Relaxed structures: CdIn2SnO6

In CdIn2SnO6, one In atom in 6 (site 1 of 2) was replaced by Si or Pb. All runs used one cell of 30 atoms, in which the atoms and the lattice relaxed.

CdIn2SnO6 (R3), relaxed in PBEsol:
{"group": "R3", "cell": {"a": 5.519, "c": 14.596}, "sites": [["Cd", "3a", 0, 0, 0.9997], ["In", "3a", 0, 0, 0.2729], ["In", "3a", 0, 0, 0.7798], ["O", "9b", 0.0187, 0.7262, 0.3847], ["O", "9b", 0.027, 0.3479, 0.5456], ["Sn", "3a", 0, 0, 0.4831]]}

Si substituting for In (site 1 of 2) in CdIn2SnO6 (R3), 1 in 6, relaxed in r2SCAN:
30
Lattice="-5.4302 0 0 2.7151 -4.7027 0 0 0 14.7065" pbc="T T T"
Cd 0 0 0.028
O -1.824 -2.819 0.651
O -4.245 -1.714 0.651
O -2.077 -0.17 0.651
In 0 -3.135 1.667
Sn -2.715 -1.568 2.126
O -0.818 -4.648 3.07
O 1.719 -3.087 3.07
O -0.902 -1.67 3.07
In 0 0 4.057
Cd 0 -3.135 4.84
O -2.01 -3.329 5.706
O -4.593 -1.297 5.706
O -1.542 -0.076 5.706
In -2.715 -1.568 6.61
Sn 0 0 7.144
O -3.494 -3.054 8.103
O -1.039 -1.499 8.103
O -3.613 -0.15 8.103
In 0 -3.135 8.888
Cd -2.715 -1.568 9.899
O 1.144 -4.446 10.709
O -1.707 -3.471 10.709
O 0.563 -1.489 10.709
Si 0 0 11.593
Sn 0 -3.135 11.985
O -3.473 -3.38 12.763
O -0.766 -1.318 12.763
O -3.906 -0.005 12.763
In -2.715 -1.568 13.742

Si substituting for In (site 1 of 2) in CdIn2SnO6 (R3), 1 in 6, relaxed in PBEsol:
30
Lattice="-5.4341 0 0 2.7171 -4.7061 0 0 0 14.6838" pbc="T T T"
Cd 0 0 0.037
O -1.83 -2.826 0.645
O -4.25 -1.708 0.645
O -2.071 -0.172 0.645
In 0 -3.137 1.658
Sn -2.717 -1.569 2.128
O -0.812 -4.642 3.072
O 1.709 -3.088 3.072
O -0.897 -1.682 3.072
In 0 0 4.044
Cd 0 -3.137 4.836
O -2.006 -3.333 5.693
O -4.601 -1.302 5.693
O -1.545 -0.071 5.693
In -2.717 -1.569 6.591
Sn 0 0 7.139
O -3.491 -3.045 8.097
O -1.051 -1.501 8.097
O -3.609 -0.16 8.097
In 0 -3.137 8.864
Cd -2.717 -1.569 9.884
O 1.139 -4.459 10.689
O -1.714 -3.463 10.689
O 0.575 -1.49 10.689
Si 0 0 11.582
Sn 0 -3.137 11.959
O 1.957 -3.389 12.75
O -0.76 -1.317 12.75
O -3.913 0 12.75
In -2.717 -1.569 13.713

Pb substituting for In (site 1 of 2) in CdIn2SnO6 (R3), 1 in 6, relaxed in r2SCAN:
30
Lattice="-5.5624 0 0 2.7812 -4.8172 0 0 0 14.6643" pbc="T T T"
Cd 0 0 0.026
O -1.919 -2.922 0.793
O -4.353 -1.694 0.793
O -2.072 -0.201 0.793
In 0 -3.211 1.673
Sn -2.781 -1.606 2.22
O -0.82 -4.756 3.118
O 1.747 -3.15 3.118
O -0.927 -1.729 3.118
In 0 0 3.989
Cd 0 -3.211 4.872
O -2.078 -3.409 5.634
O -4.694 -1.313 5.634
O -1.571 -0.095 5.634
In -2.781 -1.606 6.51
Sn 0 0 7.047
O -3.6 -3.16 7.972
O -1.025 -1.538 7.972
O -3.718 -0.119 7.972
In 0 -3.211 8.853
Cd -2.781 -1.606 9.669
O 0.76 -4.537 10.522
O -1.528 -3.207 10.522
O 0.768 -1.89 10.522
Pb 0 0 11.367
Sn 0 -3.211 12.009
O -1.001 -4.743 12.935
O 1.827 -3.313 12.935
O -0.826 -1.578 12.935
In -2.781 -1.606 13.835

Pb substituting for In (site 1 of 2) in CdIn2SnO6 (R3), 1 in 6, relaxed in PBEsol:
30
Lattice="-5.5636 0 0 2.7818 -4.8182 0 0 0 14.6427" pbc="T T T"
Cd 0 0 0.04
O -1.922 -2.927 0.785
O -4.356 -1.69 0.785
O -2.068 -0.201 0.785
In 0 -3.212 1.668
Sn -2.782 -1.606 2.222
O -0.817 -4.747 3.118
O 1.737 -3.152 3.118
O -0.921 -1.738 3.118
In 0 0 3.979
Cd 0 -3.212 4.87
O -2.071 -3.411 5.621
O -4.7 -1.319 5.621
O -1.574 -0.088 5.621
In -2.782 -1.606 6.497
Sn 0 0 7.042
O -3.596 -3.15 7.964
O -1.038 -1.54 7.964
O -3.711 -0.129 7.964
In 0 -3.212 8.831
Cd -2.782 -1.606 9.661
O 0.765 -4.54 10.499
O -1.532 -3.211 10.499
O 0.767 -1.886 10.499
Pb 0 0 11.359
Sn 0 -3.212 11.994
O -1.016 -4.746 12.92
O 1.836 -3.325 12.92
O -0.82 -1.566 12.92
In -2.782 -1.606 13.808
